Relaxed structures: In2CuMnS4

In In2CuMnS4, one In atom in 8 was replaced by Zn or Tl. All runs used one cell of 32 atoms, in which the atoms and the lattice relaxed.

In2CuMnS4 (I-42m), spin-polarized, relaxed in r2SCAN:
{"group": "I-42m", "cell": {"a": 5.727, "c": 11.196}, "sites": [["Cu", "2a", 0, 0, 0], ["In", "4d", 0, 0.5, 0.25], ["Mn", "2b", 0, 0, 0.5], ["S", "8i", 0.2441, 0.2441, 0.1106]]}

In2CuMnS4 (I-42m), spin-polarized, relaxed in r2SCAN+rVV10:
{"group": "I-42m", "cell": {"a": 5.699, "c": 11.133}, "sites": [["Cu", "2a", 0, 0, 0], ["In", "4d", 0, 0.5, 0.25], ["Mn", "2b", 0, 0, 0.5], ["S", "8i", 0.2441, 0.2441, 0.1102]]}

In2CuMnS4 (I-42m), spin-polarized, relaxed in HSE06:
{"group": "I-42m", "cell": {"a": 5.845, "c": 11.055}, "sites": [["Cu", "2a", 0, 0, 0], ["In", "4d", 0, 0.5, 0.25], ["Mn", "2b", 0, 0, 0.5], ["S", "8i", 0.2444, 0.2444, 0.1143]]}

In2CuMnS4 (I-42m), spin-polarized, relaxed in HSE12s:
{"group": "I-42m", "cell": {"a": 5.869, "c": 11.025}, "sites": [["Cu", "2a", 0, 0, 0], ["In", "4d", 0, 0.5, 0.25], ["Mn", "2b", 0, 0, 0.5], ["S", "8i", 0.2443, 0.2443, 0.1163]]}

Zn substituting for In in In2CuMnS4 (I-42m), 1 in 8, spin-polarized, relaxed in r2SCAN:
{"group": "I-4", "cell": {"a": 8.025, "c": 22.403}, "sites": [["Cu", "8g", 0.2417, 0.7511, 0.3777], ["In", "2a", 0, 0, 0], ["In", "2c", 0, 0.5, 0.25], ["In", "2d", 0, 0.5, 0.75], ["In", "4e", 0, 0, 0.2401], ["In", "4f", 0, 0.5, 0.5072], ["Mn", "8g", 0.2387, 0.2502, 0.3782], ["S", "8g", 0.0029, 0.7661, 0.8312], ["S", "8g", 0.0074, 0.2329, 0.5649], ["S", "8g", 0.0077, 0.265, 0.0653], ["S", "8g", 0.0102, 0.7579, 0.3143], ["Zn", "2b", 0, 0, 0.5]]}

Zn substituting for In in In2CuMnS4 (I-42m), 1 in 8, spin-polarized, relaxed in PBEsol:
{"group": "I-4", "cell": {"a": 7.863, "c": 22.153}, "sites": [["Cu", "8g", 0.2454, 0.2477, 0.6232], ["In", "2a", 0, 0, 0], ["In", "2c", 0, 0.5, 0.25], ["In", "2d", 0, 0.5, 0.75], ["In", "4e", 0, 0, 0.2472], ["In", "4f", 0, 0.5, 0.5025], ["Mn", "8g", 0.245, 0.7534, 0.6219], ["S", "8g", 0.0018, 0.7479, 0.824], ["S", "8g", 0.0037, 0.7517, 0.3205], ["S", "8g", 0.0044, 0.2532, 0.0699], ["S", "8g", 0.0064, 0.2352, 0.5648], ["Zn", "2b", 0, 0, 0.5]]}

Zn substituting for In in In2CuMnS4 (I-42m), 1 in 8, spin-polarized, relaxed in r2SCAN+rVV10:
{"group": "I-4", "cell": {"a": 7.986, "c": 22.288}, "sites": [["Cu", "8g", 0.2408, 0.7504, 0.3777], ["In", "2a", 0, 0, 0], ["In", "2c", 0, 0.5, 0.25], ["In", "2d", 0, 0.5, 0.75], ["In", "4e", 0, 0, 0.2399], ["In", "4f", 0, 0.5, 0.5085], ["Mn", "8g", 0.2376, 0.2508, 0.3785], ["S", "8g", 0.0024, 0.7654, 0.832], ["S", "8g", 0.0076, 0.2313, 0.5653], ["S", "8g", 0.0083, 0.2646, 0.0645], ["S", "8g", 0.0103, 0.7574, 0.3145], ["Zn", "2b", 0, 0, 0.5]]}

Zn substituting for In in In2CuMnS4 (I-42m), 1 in 8, spin-polarized, relaxed in HSE06:
{"group": "I-4", "cell": {"a": 8.102, "c": 22.474}, "sites": [["Cu", "8g", 0.2402, 0.7509, 0.3779], ["In", "2a", 0, 0, 0], ["In", "2c", 0, 0.5, 0.25], ["In", "2d", 0, 0.5, 0.75], ["In", "4e", 0, 0, 0.2388], ["In", "4f", 0, 0.5, 0.5086], ["Mn", "8g", 0.2379, 0.2521, 0.3781], ["S", "8g", 0.0028, 0.7715, 0.8324], ["S", "8g", 0.0055, 0.234, 0.5645], ["S", "8g", 0.0076, 0.2646, 0.0622], ["S", "8g", 0.0087, 0.7579, 0.3123], ["Zn", "2b", 0, 0, 0.5]]}

Zn substituting for In in In2CuMnS4 (I-42m), 1 in 8, spin-polarized, relaxed in HSE12s:
{"group": "I-4", "cell": {"a": 8.122, "c": 22.511}, "sites": [["Cu", "8g", 0.2405, 0.751, 0.3779], ["In", "2a", 0, 0, 0], ["In", "2c", 0, 0.5, 0.25], ["In", "2d", 0, 0.5, 0.75], ["In", "4e", 0, 0, 0.239], ["In", "4f", 0, 0.5, 0.5087], ["Mn", "8g", 0.2382, 0.252, 0.3779], ["S", "8g", 0.0034, 0.7724, 0.8316], ["S", "8g", 0.0052, 0.2347, 0.5639], ["S", "8g", 0.0073, 0.2635, 0.061], ["S", "8g", 0.0084, 0.7578, 0.3117], ["Zn", "2b", 0, 0, 0.5]]}

Tl substituting for In in In2CuMnS4 (I-42m), 1 in 8, spin-polarized, relaxed in r2SCAN:
{"group": "I-4", "cell": {"a": 8.183, "c": 22.218}, "sites": [["Cu", "8g", 0.2386, 0.2449, 0.1259], ["In", "2a", 0, 0, 0], ["In", "2c", 0, 0.5, 0.25], ["In", "2d", 0, 0.5, 0.75], ["In", "4e", 0, 0, 0.256], ["In", "4f", 0, 0.5, 0.511], ["Mn", "8g", 0.2398, 0.7563, 0.126], ["S", "8g", 0.0046, 0.2739, 0.5838], ["S", "8g", 0.0061, 0.7721, 0.8169], ["S", "8g", 0.0076, 0.7443, 0.3199], ["S", "8g", 0.0084, 0.2589, 0.0633], ["Tl", "2b", 0, 0, 0.5]]}

Tl substituting for In in In2CuMnS4 (I-42m), 1 in 8, spin-polarized, relaxed in PBEsol:
{"group": "I-4", "cell": {"a": 8.014, "c": 22.129}, "sites": [["Cu", "8g", 0.2409, 0.2439, 0.126], ["In", "2a", 0, 0, 0], ["In", "2c", 0, 0.5, 0.25], ["In", "2d", 0, 0.5, 0.75], ["In", "4e", 0, 0, 0.2576], ["In", "4f", 0, 0.5, 0.5084], ["Mn", "8g", 0.2411, 0.7565, 0.1267], ["S", "8g", 0.0018, 0.2721, 0.5838], ["S", "8g", 0.0051, 0.7638, 0.8155], ["S", "8g", 0.0056, 0.2549, 0.0671], ["S", "8g", 0.0057, 0.7429, 0.3223], ["Tl", "2b", 0, 0, 0.5]]}

Tl substituting for In in In2CuMnS4 (I-42m), 1 in 8, spin-polarized, relaxed in r2SCAN+rVV10:
{"group": "I-4", "cell": {"a": 8.151, "c": 22.046}, "sites": [["Cu", "8g", 0.2377, 0.2443, 0.1259], ["In", "2a", 0, 0, 0], ["In", "2c", 0, 0.5, 0.25], ["In", "2d", 0, 0.5, 0.75], ["In", "4e", 0, 0, 0.2571], ["In", "4f", 0, 0.5, 0.5111], ["Mn", "8g", 0.239, 0.7565, 0.1261], ["S", "8g", 0.0047, 0.2733, 0.5843], ["S", "8g", 0.0062, 0.7717, 0.8164], ["S", "8g", 0.0079, 0.7433, 0.3205], ["S", "8g", 0.0085, 0.2589, 0.0634], ["Tl", "2b", 0, 0, 0.5]]}

Tl substituting for In in In2CuMnS4 (I-42m), 1 in 8, spin-polarized, relaxed in HSE06:
{"group": "I-4", "cell": {"a": 8.253, "c": 22.321}, "sites": [["Cu", "8g", 0.2386, 0.2461, 0.1257], ["In", "2a", 0, 0, 0], ["In", "2c", 0, 0.5, 0.25], ["In", "2d", 0, 0.5, 0.75], ["In", "4e", 0, 0, 0.2542], ["In", "4f", 0, 0.5, 0.5123], ["Mn", "8g", 0.239, 0.7565, 0.1257], ["S", "8g", 0.0038, 0.2741, 0.5828], ["S", "8g", 0.0057, 0.7451, 0.3178], ["S", "8g", 0.0062, 0.7747, 0.8173], ["S", "8g", 0.007, 0.2599, 0.0608], ["Tl", "2b", 0, 0, 0.5]]}

Tl substituting for In in In2CuMnS4 (I-42m), 1 in 8, spin-polarized, relaxed in HSE12s:
{"group": "I-4", "cell": {"a": 8.275, "c": 22.338}, "sites": [["Cu", "8g", 0.2389, 0.2457, 0.1256], ["In", "2a", 0, 0, 0], ["In", "2c", 0, 0.5, 0.25], ["In", "2d", 0, 0.5, 0.75], ["In", "4e", 0, 0, 0.2545], ["In", "4f", 0, 0.5, 0.5122], ["Mn", "8g", 0.239, 0.7567, 0.1257], ["S", "8g", 0.0041, 0.2748, 0.582], ["S", "8g", 0.0052, 0.7451, 0.3171], ["S", "8g", 0.0064, 0.7744, 0.8161], ["S", "8g", 0.0066, 0.2596, 0.0601], ["Tl", "2b", 0, 0, 0.5]]}
